Relaxed structures: Li6O2ClBr

Biaxial strain was applied to Li6O2ClBr in the (001) plane. Positive strain is tensile. The atoms and the rest of the lattice relaxed, so that the only stress is the imposed one.

Li6O2ClBr (P4/mmm), relaxed in r2SCAN (our DFT code):
{"group": "P4/mmm", "cell": {"a": 3.902, "c": 7.807}, "sites": [["Br", "1b", 0, 0, 0.5], ["Cl", "1a", 0, 0, 0], ["Li", "1c", 0.5, 0.5, 0], ["Li", "1d", 0.5, 0.5, 0.5], ["Li", "4i", 0, 0.5, 0.2432], ["O", "2h", 0.5, 0.5, 0.2452]]}

Li6O2ClBr (P4/mmm), relaxed in PBEsol (Quantum ESPRESSO):
{"group": "P4/mmm", "cell": {"a": 3.889, "c": 7.781}, "sites": [["Br", "1b", 0, 0, 0.5], ["Cl", "1a", 0, 0, 0], ["Li", "1c", 0.5, 0.5, 0], ["Li", "1d", 0.5, 0.5, 0.5], ["Li", "4i", 0, 0.5, 0.2434], ["O", "2h", 0.5, 0.5, 0.2455]]}

Li6O2ClBr (P4/mmm), relaxed in LDA (our DFT code):
{"group": "P4/mmm", "cell": {"a": 3.819, "c": 7.64}, "sites": [["Br", "1b", 0, 0, 0.5], ["Cl", "1a", 0, 0, 0], ["Li", "1c", 0.5, 0.5, 0], ["Li", "1d", 0.5, 0.5, 0.5], ["Li", "4i", 0, 0.5, 0.2433], ["O", "2h", 0.5, 0.5, 0.2455]]}

Li6O2ClBr (P4/mmm), -2% biaxial strain in the (001) plane, relaxed in r2SCAN (our DFT code):
{"group": "P4/mmm", "cell": {"a": 3.824, "c": 7.923}, "sites": [["Br", "1b", 0, 0, 0.5], ["Cl", "1a", 0, 0, 0], ["Li", "1c", 0.5, 0.5, 0], ["Li", "1d", 0.5, 0.5, 0.5], ["Li", "4i", 0, 0.5, 0.2428], ["O", "2h", 0.5, 0.5, 0.2446]]}

Li6O2ClBr (P4/mmm), -2% biaxial strain in the (001) plane, relaxed in PBEsol (Quantum ESPRESSO):
{"group": "P4/mmm", "cell": {"a": 3.811, "c": 7.895}, "sites": [["Br", "1b", 0, 0, 0.5], ["Cl", "1a", 0, 0, 0], ["Li", "1c", 0.5, 0.5, 0], ["Li", "1d", 0.5, 0.5, 0.5], ["Li", "4i", 0, 0.5, 0.2431], ["O", "2h", 0.5, 0.5, 0.245]]}

Li6O2ClBr (P4/mmm), -2% biaxial strain in the (001) plane, relaxed in LDA (our DFT code):
{"group": "P4/mmm", "cell": {"a": 3.743, "c": 7.748}, "sites": [["Br", "1b", 0, 0, 0.5], ["Cl", "1a", 0, 0, 0], ["Li", "1c", 0.5, 0.5, 0], ["Li", "1d", 0.5, 0.5, 0.5], ["Li", "4i", 0, 0.5, 0.243], ["O", "2h", 0.5, 0.5, 0.245]]}

Li6O2ClBr (P4/mmm), -1% biaxial strain in the (001) plane, relaxed in r2SCAN (our DFT code):
{"group": "P4/mmm", "cell": {"a": 3.863, "c": 7.863}, "sites": [["Br", "1b", 0, 0, 0.5], ["Cl", "1a", 0, 0, 0], ["Li", "1c", 0.5, 0.5, 0], ["Li", "1d", 0.5, 0.5, 0.5], ["Li", "4i", 0, 0.5, 0.243], ["O", "2h", 0.5, 0.5, 0.2449]]}

Li6O2ClBr (P4/mmm), -1% biaxial strain in the (001) plane, relaxed in PBEsol (Quantum ESPRESSO):
{"group": "P4/mmm", "cell": {"a": 3.85, "c": 7.836}, "sites": [["Br", "1b", 0, 0, 0.5], ["Cl", "1a", 0, 0, 0], ["Li", "1c", 0.5, 0.5, 0], ["Li", "1d", 0.5, 0.5, 0.5], ["Li", "4i", 0, 0.5, 0.2432], ["O", "2h", 0.5, 0.5, 0.2452]]}

Li6O2ClBr (P4/mmm), -1% biaxial strain in the (001) plane, relaxed in LDA (our DFT code):
{"group": "P4/mmm", "cell": {"a": 3.781, "c": 7.692}, "sites": [["Br", "1b", 0, 0, 0.5], ["Cl", "1a", 0, 0, 0], ["Li", "1c", 0.5, 0.5, 0], ["Li", "1d", 0.5, 0.5, 0.5], ["Li", "4i", 0, 0.5, 0.2431], ["O", "2h", 0.5, 0.5, 0.2453]]}

Li6O2ClBr (P4/mmm), +1% biaxial strain in the (001) plane, relaxed in r2SCAN (our DFT code):
{"group": "P4/mmm", "cell": {"a": 3.941, "c": 7.755}, "sites": [["Br", "1b", 0, 0, 0.5], ["Cl", "1a", 0, 0, 0], ["Li", "1c", 0.5, 0.5, 0], ["Li", "1d", 0.5, 0.5, 0.5], ["Li", "4i", 0, 0.5, 0.2433], ["O", "2h", 0.5, 0.5, 0.2454]]}

Li6O2ClBr (P4/mmm), +1% biaxial strain in the (001) plane, relaxed in PBEsol (Quantum ESPRESSO):
{"group": "P4/mmm", "cell": {"a": 3.928, "c": 7.73}, "sites": [["Br", "1b", 0, 0, 0.5], ["Cl", "1a", 0, 0, 0], ["Li", "1c", 0.5, 0.5, 0], ["Li", "1d", 0.5, 0.5, 0.5], ["Li", "4i", 0, 0.5, 0.2435], ["O", "2h", 0.5, 0.5, 0.2457]]}

Li6O2ClBr (P4/mmm), +1% biaxial strain in the (001) plane, relaxed in LDA (our DFT code):
{"group": "P4/mmm", "cell": {"a": 3.858, "c": 7.59}, "sites": [["Br", "1b", 0, 0, 0.5], ["Cl", "1a", 0, 0, 0], ["Li", "1c", 0.5, 0.5, 0], ["Li", "1d", 0.5, 0.5, 0.5], ["Li", "4i", 0, 0.5, 0.2434], ["O", "2h", 0.5, 0.5, 0.2458]]}

Li6O2ClBr (P4/mmm), +2% biaxial strain in the (001) plane, relaxed in r2SCAN (our DFT code):
{"group": "P4/mmm", "cell": {"a": 3.98, "c": 7.707}, "sites": [["Br", "1b", 0, 0, 0.5], ["Cl", "1a", 0, 0, 0], ["Li", "1c", 0.5, 0.5, 0], ["Li", "1d", 0.5, 0.5, 0.5], ["Li", "4i", 0, 0.5, 0.2435], ["O", "2h", 0.5, 0.5, 0.2457]]}

Li6O2ClBr (P4/mmm), +2% biaxial strain in the (001) plane, relaxed in PBEsol (Quantum ESPRESSO):
{"group": "P4/mmm", "cell": {"a": 3.967, "c": 7.682}, "sites": [["Br", "1b", 0, 0, 0.5], ["Cl", "1a", 0, 0, 0], ["Li", "1c", 0.5, 0.5, 0], ["Li", "1d", 0.5, 0.5, 0.5], ["Li", "4i", 0, 0.5, 0.2436], ["O", "2h", 0.5, 0.5, 0.2459]]}

Li6O2ClBr (P4/mmm), +2% biaxial strain in the (001) plane, relaxed in LDA (our DFT code):
{"group": "P4/mmm", "cell": {"a": 3.896, "c": 7.545}, "sites": [["Br", "1b", 0, 0, 0.5], ["Cl", "1a", 0, 0, 0], ["Li", "1c", 0.5, 0.5, 0], ["Li", "1d", 0.5, 0.5, 0.5], ["Li", "4i", 0, 0.5, 0.2435], ["O", "2h", 0.5, 0.5, 0.246]]}

Li6O2ClBr (P4/mmm), +2% biaxial strain in the (001) plane, other dimensions held, relaxed in r2SCAN (our DFT code):
{"group": "P4/mmm", "cell": {"a": 3.98, "c": 7.807}, "sites": [["Br", "1b", 0, 0, 0.5], ["Cl", "1a", 0, 0, 0], ["Li", "1c", 0.5, 0.5, 0], ["Li", "1d", 0.5, 0.5, 0.5], ["Li", "4i", 0, 0.5, 0.2433], ["O", "2h", 0.5, 0.5, 0.2453]]}

Li6O2ClBr (P4/mmm), +2% biaxial strain in the (001) plane, other dimensions held, relaxed in PBEsol (Quantum ESPRESSO):
{"group": "P4/mmm", "cell": {"a": 3.967, "c": 7.781}, "sites": [["Br", "1b", 0, 0, 0.5], ["Cl", "1a", 0, 0, 0], ["Li", "1c", 0.5, 0.5, 0], ["Li", "1d", 0.5, 0.5, 0.5], ["Li", "4i", 0, 0.5, 0.2435], ["O", "2h", 0.5, 0.5, 0.2456]]}

Li6O2ClBr (P4/mmm), +2% biaxial strain in the (001) plane, other dimensions held, relaxed in LDA (our DFT code):
{"group": "P4/mmm", "cell": {"a": 3.896, "c": 7.64}, "sites": [["Br", "1b", 0, 0, 0.5], ["Cl", "1a", 0, 0, 0], ["Li", "1c", 0.5, 0.5, 0], ["Li", "1d", 0.5, 0.5, 0.5], ["Li", "4i", 0, 0.5, 0.2434], ["O", "2h", 0.5, 0.5, 0.2457]]}
